Relaxed structures: SbAlTe3

Films of SbAlTe3 were cut with (001) or (100) faces. Each has the bulk's composition, and bare surfaces. Indices refer to the conventional cell of the ordered crystal (P-1). The in-plane lattice was held at the bulk's, and all atoms relaxed.

The (001) surface of SbAlTe3 (P-1), 21.5 Å film, relaxed in r2SCAN (VASP):
20
Lattice="8.2591 0.0106 0 0.0052 4.0821 0 0 0 32.9437" pbc="T T F"
Sb 6.423 1.026 6.425
Te 0.853 1.008 7.135
Te 5.281 3.069 8.004
Al 0.843 1.01 9.695
Te 2.206 3.049 10.784
Te 6.878 1.024 11.179
Al 8.234 3.063 12.266
Te 4.271 3.06 14.574
Te 0.188 3.057 14.799
Sb 2.464 1.021 15.689
Sb 5.897 3.065 17.255
Te 8.172 1.028 18.145
Te 4.089 1.026 18.37
Al 0.127 1.022 20.678
Te 1.483 3.062 21.765
Te 6.155 1.037 22.16
Al 7.517 3.076 23.249
Te 3.08 1.017 24.939
Te 7.508 3.077 25.809
Sb 1.938 3.06 26.519

The (001) surface of SbAlTe3 (P-1), 21.5 Å film, relaxed in PBEsol (GPAW):
20
Lattice="8.0549 0.0077 0 0.0037 4.0326 0 0 0 32.9437" pbc="T T F"
Sb 6.197 1.032 6.691
Te 0.845 0.991 7.266
Te 5.156 3.053 8.348
Al 0.803 1 9.828
Te 2.164 3.015 10.949
Te 6.594 1.015 11.252
Al 7.949 3.03 12.371
Te 4.216 3.023 14.592
Te 0.113 3.027 14.915
Sb 2.401 1.009 15.701
Sb 5.752 3.024 17.242
Te 8.04 1.006 18.029
Te 3.937 1.01 18.352
Al 0.204 1.004 20.572
Te 1.558 3.018 21.692
Te 5.988 1.018 21.995
Al 7.349 3.034 23.115
Te 2.996 0.98 24.595
Te 7.307 3.043 25.678
Sb 1.955 3.001 26.253

The (100) surface of SbAlTe3 (P-1), 8.1 Å film, relaxed in r2SCAN (VASP):
20
Lattice="11.0001 0.33 0 0.2124 8.2601 0 0 0 19.0659" pbc="T T F"
Te 1.008 0.588 6.219
Sb 9.979 6.227 6.609
Te 4.934 2.362 6.883
Te 8.614 3.767 7.016
Al 3.166 0.637 7.639
Te 1.294 4.824 7.655
Sb 10.875 2.655 8.237
Te 4.928 6.816 8.246
Al 6.288 0.739 8.333
Te 8.99 8.092 8.735
Te 2.226 0.497 10.331
Al 4.929 7.85 10.733
Te 6.288 1.774 10.82
Sb 0.341 5.935 10.829
Te 9.923 3.766 11.411
Al 8.051 7.953 11.427
Te 2.603 4.822 12.05
Te 6.282 6.227 12.183
Sb 1.238 2.363 12.457
Te 10.208 8.002 12.847

The (100) surface of SbAlTe3 (P-1), 8.1 Å film, relaxed in PBEsol (GPAW):
20
Lattice="10.7011 -0.0017 0 -0.0364 8.0549 0 0 0 19.0659" pbc="T T F"
Te 0.873 0.556 6.189
Sb 9.564 5.882 6.69
Te 4.738 2.364 7.01
Te 8.268 3.35 7.26
Al 3.022 0.54 7.623
Te 1.172 4.876 7.773
Te 4.595 6.537 8.134
Al 6.15 0.712 8.381
Sb 10.575 2.276 8.358
Te 8.583 7.722 8.801
Te 2.085 0.331 10.265
Sb 0.094 5.777 10.708
Al 4.518 7.34 10.685
Te 6.074 1.516 10.932
Te 9.497 3.177 11.293
Al 7.647 7.513 11.443
Te 2.4 4.702 11.806
Te 5.93 5.688 12.056
Sb 1.105 2.171 12.375
Te 9.796 7.497 12.877
